Relaxed structures: GeSe

A uniaxial stress strained GeSe along [001]. Positive strain is tensile. The atoms and the rest of the lattice relaxed, so that the only stress is the imposed one.

GeSe (Pnma), -1.5% uniaxial strain along [001], relaxed in rev-vdW-DF2 (VASP):
{"group": "Pnma", "cell": {"a": 11.106, "b": 3.924, "c": 4.305}, "sites": [["Ge", "4c", 0.127, 0.25, 0.1073], ["Se", "4c", 0.1439, 0.75, 0.5086]]}

GeSe (Pnma), -1.5% uniaxial strain along [001], relaxed in LDA (GPAW):
{"group": "Pnma", "cell": {"a": 10.757, "b": 3.873, "c": 4.086}, "sites": [["Ge", "4c", 0.125, 0.25, 0.1007], ["Se", "4c", 0.1405, 0.75, 0.5186]]}

GeSe (Pnma), -3% uniaxial strain along [001], relaxed in rev-vdW-DF2 (VASP):
{"group": "Pnma", "cell": {"a": 11.143, "b": 3.951, "c": 4.24}, "sites": [["Ge", "4c", 0.1288, 0.25, 0.1047], ["Se", "4c", 0.1427, 0.75, 0.5126]]}

GeSe (Pnma), -3% uniaxial strain along [001], relaxed in LDA (GPAW):
{"group": "Pnma", "cell": {"a": 10.82, "b": 3.9, "c": 4.024}, "sites": [["Ge", "4c", 0.1279, 0.25, 0.1021], ["Se", "4c", 0.1387, 0.75, 0.5278]]}

GeSe (Pnma), -4.5% uniaxial strain along [001], relaxed in rev-vdW-DF2 (VASP) (doubtful):
{"group": "Pnma", "cell": {"a": 11.203, "b": 3.98, "c": 4.174}, "sites": [["Ge", "4c", 0.1313, 0.25, 0.1045], ["Se", "4c", 0.1413, 0.75, 0.5196]]}

GeSe (Pnma), -4.5% uniaxial strain along [001], relaxed in LDA (GPAW):
{"group": "Pnma", "cell": {"a": 10.88, "b": 3.929, "c": 3.961}, "sites": [["Ge", "4c", 0.1306, 0.25, 0.1042], ["Se", "4c", 0.1371, 0.75, 0.5377]]}

GeSe (Pnma), -4.5% uniaxial strain along [001], other dimensions held, relaxed in rev-vdW-DF2 (VASP):
{"group": "Pnma", "cell": {"a": 11.076, "b": 3.898, "c": 4.174}, "sites": [["Ge", "4c", 0.127, 0.25, 0.1027], ["Se", "4c", 0.1423, 0.75, 0.5181]]}

GeSe (Pnma), -4.5% uniaxial strain along [001], other dimensions held, relaxed in LDA (GPAW):
{"group": "Pnma", "cell": {"a": 10.7, "b": 3.848, "c": 3.961}, "sites": [["Ge", "4c", 0.1236, 0.25, 0.0881], ["Se", "4c", 0.1398, 0.75, 0.5212]]}
